Relaxed structures: LiScAs2O7

In LiScAs2O7, every As atom was replaced by N or Bi. Each began in the structure of LiScAs2O7, and the atoms and the lattice relaxed within its symmetry.

LiScAs2O7 (C2), relaxed in PBE (VASP):
{"group": "C2", "cell": {"a": 6.89, "b": 8.676, "c": 4.925, "beta": 104.16}, "sites": [["As", "4c", 0.2158, 0.9635, 0.4081], ["Li", "2a", 0, 0.2472, 0], ["O", "2b", 0, 0.0393, 0.5], ["O", "4c", 0.1101, 0.4451, 0.2805], ["O", "4c", 0.173, 0.7895, 0.2512], ["O", "4c", 0.2463, 0.1064, 0.1828], ["Sc", "2a", 0, 0.6289, 0]]}

LiScAs2O7 (C2), relaxed in LDA (SIESTA):
{"group": "C2", "cell": {"a": 6.671, "b": 8.484, "c": 4.829, "beta": 103.67}, "sites": [["As", "4c", 0.2236, 0.9618, 0.4088], ["Li", "2a", 0, 0.2482, 0], ["O", "2b", 0, 0.0385, 0.5], ["O", "4c", 0.1006, 0.4426, 0.2741], ["O", "4c", 0.1891, 0.786, 0.2436], ["O", "4c", 0.2496, 0.1129, 0.1877], ["Sc", "2a", 0, 0.631, 0]]}

LiScBi2O7 (C2), relaxed in LDA (SIESTA):
{"group": "C2", "cell": {"a": 7.187, "b": 7.721, "c": 5.318, "beta": 100.27}, "sites": [["Bi", "4c", 0.2434, 0.4903, 0.5694], ["Li", "2a", 0, 0.2371, 0], ["O", "2b", 0, 0.0937, 0.5], ["O", "4c", 0.0299, 0.4284, 0.2555], ["O", "4c", 0.1437, 0.7417, 0.3418], ["O", "4c", 0.2316, 0.1157, 0.0847], ["Sc", "2a", 0, 0.6416, 0]]}
